Relaxed structures: ScCuSnSe2Te

In ScCuSnSe2Te, one Sn atom in 6 was replaced by Ga, In or Tl. All runs used one cell of 36 atoms, in which the atoms and the lattice relaxed.

ScCuSnSe2Te (Cmcm), relaxed in PBEsol:
{"group": "Cmcm", "cell": {"a": 3.915, "b": 13.417, "c": 10.468}, "sites": [["Cu", "4c", 0, 0.4648, 0.25], ["Sc", "4a", 0, 0, 0], ["Se", "8f", 0, 0.3656, 0.0561], ["Sn", "4c", 0, 0.21, 0.75], ["Te", "4c", 0, 0.0925, 0.25]]}

ScCuSnSe2Te (Cmcm), relaxed in HSE06:
{"group": "Cmcm", "cell": {"a": 3.983, "b": 13.566, "c": 10.663}, "sites": [["Cu", "4c", 0, 0.4698, 0.25], ["Sc", "4a", 0, 0, 0], ["Se", "8f", 0, 0.3691, 0.0604], ["Sn", "4c", 0, 0.2149, 0.75], ["Te", "4c", 0, 0.0951, 0.25]]}

Ga substituting for Sn in ScCuSnSe2Te (Cmcm), 1 in 6, relaxed in r2SCAN:
{"group": "Amm2", "cell": {"a": 10.701, "b": 11.78, "c": 13.814}, "sites": [["Cu", "2a", 0, 0, 0.8047], ["Cu", "2b", 0.5, 0, 0.8692], ["Cu", "4d", 0, 0.1693, 0.2991], ["Cu", "4e", 0.5, 0.1658, 0.3653], ["Ga", "2a", 0, 0, 0.1141], ["Sc", "4c", 0.2463, 0, 0.3296], ["Sc", "8f", 0.2496, 0.1667, 0.8337], ["Se", "4c", 0.188, 0, 0.7071], ["Se", "4c", 0.3111, 0, 0.9679], ["Se", "8f", 0.1901, 0.1704, 0.2027], ["Se", "8f", 0.3108, 0.164, 0.4626], ["Sn", "2b", 0.5, 0, 0.5391], ["Sn", "4d", 0, 0.1771, 0.6267], ["Sn", "4e", 0.5, 0.1646, 0.0418], ["Te", "2a", 0, 0, 0.4194], ["Te", "2b", 0.5, 0, 0.2393], ["Te", "4d", 0, 0.1685, 0.9269], ["Te", "4e", 0.5, 0.1652, 0.7445]]}

Ga substituting for Sn in ScCuSnSe2Te (Cmcm), 1 in 6, relaxed in PBEsol:
{"group": "Amm2", "cell": {"a": 10.475, "b": 11.607, "c": 13.551}, "sites": [["Cu", "2a", 0, 0, 0.7993], ["Cu", "2b", 0.5, 0, 0.8702], ["Cu", "4d", 0, 0.1685, 0.2978], ["Cu", "4e", 0.5, 0.1666, 0.3688], ["Ga", "2a", 0, 0, 0.1184], ["Sc", "4c", 0.2474, 0, 0.3309], ["Sc", "8f", 0.249, 0.1673, 0.833], ["Se", "4c", 0.1926, 0, 0.7006], ["Se", "4c", 0.3062, 0, 0.9687], ["Se", "8f", 0.1933, 0.1676, 0.1997], ["Se", "8f", 0.3063, 0.1655, 0.467], ["Sn", "2b", 0.5, 0, 0.5419], ["Sn", "4d", 0, 0.1729, 0.6253], ["Sn", "4e", 0.5, 0.1659, 0.0423], ["Te", "2a", 0, 0, 0.4236], ["Te", "2b", 0.5, 0, 0.2408], ["Te", "4d", 0, 0.1667, 0.9267], ["Te", "4e", 0.5, 0.1661, 0.7423]]}

Ga substituting for Sn in ScCuSnSe2Te (Cmcm), 1 in 6, relaxed in HSE06:
{"group": "Amm2", "cell": {"a": 10.665, "b": 11.781, "c": 13.828}, "sites": [["Cu", "2a", 0, 0, 0.8067], ["Cu", "2b", 0.5, 0, 0.8666], ["Cu", "4d", 0, 0.1677, 0.3006], ["Cu", "4e", 0.5, 0.1661, 0.3626], ["Ga", "2a", 0, 0, 0.1125], ["Sc", "4c", 0.2463, 0, 0.3297], ["Sc", "8f", 0.2502, 0.1665, 0.8339], ["Se", "4c", 0.189, 0, 0.7079], ["Se", "4c", 0.3112, 0, 0.9678], ["Se", "8f", 0.1914, 0.1712, 0.2031], ["Se", "8f", 0.3106, 0.1637, 0.4619], ["Sn", "2b", 0.5, 0, 0.5416], ["Sn", "4d", 0, 0.1776, 0.6256], ["Sn", "4e", 0.5, 0.1643, 0.0447], ["Te", "2a", 0, 0, 0.4224], ["Te", "2b", 0.5, 0, 0.2364], ["Te", "4d", 0, 0.1694, 0.9286], ["Te", "4e", 0.5, 0.1651, 0.7415]]}

In substituting for Sn in ScCuSnSe2Te (Cmcm), 1 in 6, relaxed in r2SCAN:
{"group": "Amm2", "cell": {"a": 10.707, "b": 11.821, "c": 13.84}, "sites": [["Cu", "2a", 0, 0, 0.8066], ["Cu", "2b", 0.5, 0, 0.8692], ["Cu", "4d", 0, 0.1678, 0.2958], ["Cu", "4e", 0.5, 0.1656, 0.3649], ["In", "2a", 0, 0, 0.1059], ["Sc", "4c", 0.2474, 0, 0.3297], ["Sc", "8f", 0.2509, 0.1666, 0.8348], ["Se", "4c", 0.1876, 0, 0.7079], ["Se", "4c", 0.3116, 0, 0.9686], ["Se", "8f", 0.1932, 0.172, 0.2035], ["Se", "8f", 0.3116, 0.1637, 0.4626], ["Sn", "2b", 0.5, 0, 0.5392], ["Sn", "4d", 0, 0.1744, 0.6294], ["Sn", "4e", 0.5, 0.1648, 0.0436], ["Te", "2a", 0, 0, 0.4172], ["Te", "2b", 0.5, 0, 0.2388], ["Te", "4d", 0, 0.1719, 0.925], ["Te", "4e", 0.5, 0.165, 0.7449]]}

In substituting for Sn in ScCuSnSe2Te (Cmcm), 1 in 6, relaxed in PBEsol:
{"group": "Amm2", "cell": {"a": 10.48, "b": 11.653, "c": 13.568}, "sites": [["Cu", "2a", 0, 0, 0.8016], ["Cu", "2b", 0.5, 0, 0.8702], ["Cu", "4d", 0, 0.1667, 0.2948], ["Cu", "4e", 0.5, 0.1664, 0.3685], ["In", "2a", 0, 0, 0.11], ["Sc", "4c", 0.2486, 0, 0.3312], ["Sc", "8f", 0.2501, 0.1668, 0.8341], ["Se", "4c", 0.1919, 0, 0.7015], ["Se", "4c", 0.3066, 0, 0.9693], ["Se", "8f", 0.1966, 0.1694, 0.2006], ["Se", "8f", 0.307, 0.1653, 0.4672], ["Sn", "2b", 0.5, 0, 0.5421], ["Sn", "4d", 0, 0.1712, 0.6267], ["Sn", "4e", 0.5, 0.1666, 0.0434], ["Te", "2a", 0, 0, 0.422], ["Te", "2b", 0.5, 0, 0.2409], ["Te", "4d", 0, 0.1704, 0.9249], ["Te", "4e", 0.5, 0.1659, 0.7427]]}

In substituting for Sn in ScCuSnSe2Te (Cmcm), 1 in 6, relaxed in HSE06:
{"group": "Amm2", "cell": {"a": 10.671, "b": 11.849, "c": 13.762}, "sites": [["Cu", "2a", 0, 0, 0.8086], ["Cu", "2b", 0.5, 0, 0.8665], ["Cu", "4d", 0, 0.1651, 0.2978], ["Cu", "4e", 0.5, 0.1663, 0.3625], ["In", "2a", 0, 0, 0.105], ["Sc", "4c", 0.2475, 0, 0.3303], ["Sc", "8f", 0.2514, 0.1663, 0.8348], ["Se", "4c", 0.1881, 0, 0.7076], ["Se", "4c", 0.3115, 0, 0.9682], ["Se", "8f", 0.1939, 0.1726, 0.2034], ["Se", "8f", 0.3112, 0.1637, 0.4624], ["Sn", "2b", 0.5, 0, 0.5431], ["Sn", "4d", 0, 0.1745, 0.6254], ["Sn", "4e", 0.5, 0.1649, 0.0478], ["Te", "2a", 0, 0, 0.4221], ["Te", "2b", 0.5, 0, 0.2361], ["Te", "4d", 0, 0.1724, 0.9274], ["Te", "4e", 0.5, 0.1649, 0.7411]]}

Tl substituting for Sn in ScCuSnSe2Te (Cmcm), 1 in 6, relaxed in r2SCAN:
{"group": "Amm2", "cell": {"a": 10.703, "b": 11.793, "c": 14.05}, "sites": [["Cu", "2a", 0, 0, 0.8071], ["Cu", "2b", 0.5, 0, 0.8697], ["Cu", "4d", 0, 0.1686, 0.2956], ["Cu", "4e", 0.5, 0.1653, 0.3641], ["Sc", "4c", 0.2471, 0, 0.3289], ["Sc", "8f", 0.2509, 0.1664, 0.835], ["Se", "4c", 0.1879, 0, 0.7097], ["Se", "4c", 0.3118, 0, 0.9684], ["Se", "8f", 0.1945, 0.1735, 0.2055], ["Se", "8f", 0.3118, 0.1634, 0.4613], ["Sn", "2b", 0.5, 0, 0.5358], ["Sn", "4d", 0, 0.175, 0.6336], ["Sn", "4e", 0.5, 0.1651, 0.0408], ["Te", "2a", 0, 0, 0.4149], ["Te", "2b", 0.5, 0, 0.2393], ["Te", "4d", 0, 0.1734, 0.9227], ["Te", "4e", 0.5, 0.1644, 0.7467], ["Tl", "2a", 0, 0, 0.1049]]}

Tl substituting for Sn in ScCuSnSe2Te (Cmcm), 1 in 6, relaxed in PBEsol:
{"group": "Amm2", "cell": {"a": 10.488, "b": 11.633, "c": 13.72}, "sites": [["Cu", "2a", 0, 0, 0.8025], ["Cu", "2b", 0.5, 0, 0.8704], ["Cu", "4d", 0, 0.1668, 0.2941], ["Cu", "4e", 0.5, 0.1664, 0.3677], ["Sc", "4c", 0.2479, 0, 0.3302], ["Sc", "8f", 0.2506, 0.1664, 0.8345], ["Se", "4c", 0.1917, 0, 0.7033], ["Se", "4c", 0.3077, 0, 0.9693], ["Se", "8f", 0.1981, 0.1714, 0.2024], ["Se", "8f", 0.3077, 0.1649, 0.466], ["Sn", "2b", 0.5, 0, 0.5408], ["Sn", "4d", 0, 0.1723, 0.6292], ["Sn", "4e", 0.5, 0.167, 0.043], ["Te", "2a", 0, 0, 0.4201], ["Te", "2b", 0.5, 0, 0.2409], ["Te", "4d", 0, 0.1726, 0.9229], ["Te", "4e", 0.5, 0.1653, 0.7436], ["Tl", "2a", 0, 0, 0.1072]]}

Tl substituting for Sn in ScCuSnSe2Te (Cmcm), 1 in 6, relaxed in HSE06:
{"group": "Amm2", "cell": {"a": 10.664, "b": 11.794, "c": 14.052}, "sites": [["Cu", "2a", 0, 0, 0.8101], ["Cu", "2b", 0.5, 0, 0.8664], ["Cu", "4d", 0, 0.1659, 0.2972], ["Cu", "4e", 0.5, 0.166, 0.3616], ["Sc", "4c", 0.2472, 0, 0.3294], ["Sc", "8f", 0.2514, 0.1664, 0.8349], ["Se", "4c", 0.1883, 0, 0.7103], ["Se", "4c", 0.3121, 0, 0.9674], ["Se", "8f", 0.1954, 0.1738, 0.2058], ["Se", "8f", 0.3117, 0.1634, 0.4609], ["Sn", "2b", 0.5, 0, 0.5386], ["Sn", "4d", 0, 0.1754, 0.6321], ["Sn", "4e", 0.5, 0.1651, 0.0436], ["Te", "2a", 0, 0, 0.419], ["Te", "2b", 0.5, 0, 0.237], ["Te", "4d", 0, 0.1751, 0.9245], ["Te", "4e", 0.5, 0.1644, 0.743], ["Tl", "2a", 0, 0, 0.1043]]}
